Relaxed structures: Ga6N5P

The amount of C in Ga6N5P was varied, by putting it in place of one N atom (site 2 of 5) in cells of 24 and 12 atoms. In each cell the atoms and the lattice relaxed.

Ga6N5P (Cm), relaxed in r2SCAN+D4:
{"group": "Cm", "cell": {"a": 17.112, "b": 3.276, "c": 5.354, "beta": 90.31}, "sites": [["Ga", "2a", 0.0555, 0.5, 0.4921], ["Ga", "2a", 0.1091, 0, 0.9928], ["Ga", "2a", 0.2067, 0, 0.4871], ["Ga", "2a", 0.2776, 0.5, 0.0538], ["Ga", "2a", 0.4036, 0.5, 0.4864], ["Ga", "2a", 0.4462, 0, 0.9908], ["N", "2a", 0.0559, 0.5, 0.1193], ["N", "2a", 0.1034, 0, 0.6225], ["N", "2a", 0.2165, 0, 0.1294], ["N", "2a", 0.3941, 0.5, 0.1219], ["N", "2a", 0.4509, 0, 0.6206], ["P", "2a", 0.2805, 0.5, 0.6334]]}

C substituting for N (site 2 of 5) in Ga6N5P (Cm), 10% C, relaxed in r2SCAN:
24
Lattice="0.0113 -3.2212 5.4229 -0.0106 -3.221 -5.4228 8.7113 1.6095 0.0174" pbc="T T T"
N 1.844 -3.222 -4.749
Ga 1.629 -3.224 -2.795
Ga 5.19 -1.611 -2.839
Ga 7.747 -3.2 -2.735
N 0.863 -1.595 -2.051
N 0.858 -4.848 -2.049
P 3.765 -3.205 -1.975
C 6.885 -1.612 -2.015
Ga 0.917 -4.832 -0.052
Ga 0.915 -1.611 -0.054
Ga 6.823 -1.612 -0.05
Ga 6.84 -4.833 -0.021
Ga 3.854 -3.211 0.308
Ga 3.849 -0.011 0.314
N 4.925 -4.832 0.682
N 1.859 -3.22 0.664
N 7.769 -3.219 0.676
N 7.768 -0.005 0.675
N 4.931 -1.611 0.755
Ga 1.662 -3.218 2.617
Ga 5.187 -1.61 2.65
Ga 7.76 -3.245 2.688
N 6.915 -1.612 3.402
P 3.785 -3.238 3.452

C substituting for N (site 2 of 5) in Ga6N5P (Cm), 10% C, relaxed in PBEsol:
24
Lattice="0.0139 -3.2157 5.4194 -0.0129 -3.2154 -5.4192 8.7087 1.6064 0.0213" pbc="T T T"
N 1.842 -3.216 -4.747
Ga 1.625 -3.219 -2.796
Ga 5.192 -1.608 -2.837
Ga 7.744 -3.194 -2.732
N 0.856 -4.839 -2.047
P 3.757 -3.195 -1.97
N 0.861 -1.592 -2.049
C 6.884 -1.61 -2.007
Ga 0.918 -4.823 -0.055
Ga 0.916 -1.608 -0.057
Ga 6.839 -4.825 -0.019
Ga 6.82 -1.609 -0.046
Ga 3.852 -3.205 0.315
Ga 3.847 -0.012 0.322
N 4.926 -4.824 0.679
N 1.86 -3.215 0.662
N 7.768 -3.213 0.68
N 7.767 -0.005 0.679
N 4.932 -1.608 0.758
Ga 1.662 -3.212 2.613
Ga 7.758 -3.24 2.688
Ga 5.187 -1.607 2.655
N 6.918 -1.609 3.406
P 3.781 -3.236 3.454

C substituting for N (site 2 of 5) in Ga6N5P (Cm), 10% C, relaxed in r2SCAN+D4:
24
Lattice="0.0121 -3.2089 5.4049 -0.0113 -3.2086 -5.4048 8.6822 1.6033 0.0187" pbc="T T T"
N 1.837 -3.21 -4.734
Ga 1.623 -3.212 -2.787
Ga 5.173 -1.605 -2.83
Ga 7.722 -3.188 -2.726
N 0.855 -4.829 -2.042
P 3.75 -3.191 -1.968
N 0.86 -1.589 -2.044
C 6.862 -1.606 -2.005
Ga 0.914 -4.813 -0.053
Ga 0.912 -1.605 -0.055
Ga 6.817 -4.814 -0.02
Ga 6.799 -1.606 -0.047
Ga 3.84 -3.198 0.308
Ga 3.835 -0.011 0.315
N 4.909 -4.813 0.678
N 1.854 -3.208 0.661
N 7.743 -3.206 0.676
N 7.742 -0.005 0.675
N 4.915 -1.605 0.754
Ga 1.657 -3.206 2.607
Ga 5.17 -1.603 2.644
Ga 7.735 -3.232 2.68
P 3.771 -3.226 3.442
N 6.894 -1.606 3.394

C substituting for N (site 2 of 5) in Ga6N5P (Cm), 20% C, relaxed in r2SCAN:
12
Lattice="0 -3.1748 0 0.0054 0 5.4765 -8.8063 1.5874 -0.0085" pbc="T T T"
Ga -4.925 -1.587 0.3
N -6.925 -1.587 0.666
N -0.929 -1.587 0.679
N -3.84 0 0.721
Ga -7.134 -1.587 2.622
Ga -3.557 0 2.612
Ga -0.925 -1.587 2.67
N -7.921 0 3.397
P -5.018 -1.587 3.479
C -1.856 0 3.453
Ga -7.88 0 5.404
Ga -1.897 0 5.437

C substituting for N (site 2 of 5) in Ga6N5P (Cm), 20% C, relaxed in PBEsol:
12
Lattice="0 -3.1669 0 0.0092 0 5.4737 -8.8019 1.5834 -0.0146" pbc="T T T"
Ga -4.924 -1.583 0.302
N -6.92 -1.583 0.659
N -0.928 -1.583 0.68
N -3.835 0 0.715
Ga -7.132 -1.583 2.612
Ga -3.546 0 2.607
Ga -0.925 -1.583 2.667
N -7.915 0 3.392
P -5.019 -1.583 3.476
C -1.848 0 3.453
Ga -7.872 0 5.393
Ga -1.893 0 5.43

C substituting for N (site 2 of 5) in Ga6N5P (Cm), 20% C, relaxed in r2SCAN+D4:
12
Lattice="0 -3.1626 0 0.0066 0 5.4591 -8.7757 1.5813 -0.0105" pbc="T T T"
Ga -4.908 -1.581 0.298
N -6.9 -1.581 0.661
N -0.926 -1.581 0.678
N -3.826 0 0.716
Ga -7.109 -1.581 2.61
Ga -3.544 0 2.603
Ga -0.921 -1.581 2.66
N -7.892 0 3.385
C -1.848 0 3.444
P -5.001 -1.581 3.467
Ga -7.851 0 5.383
Ga -1.892 0 5.421
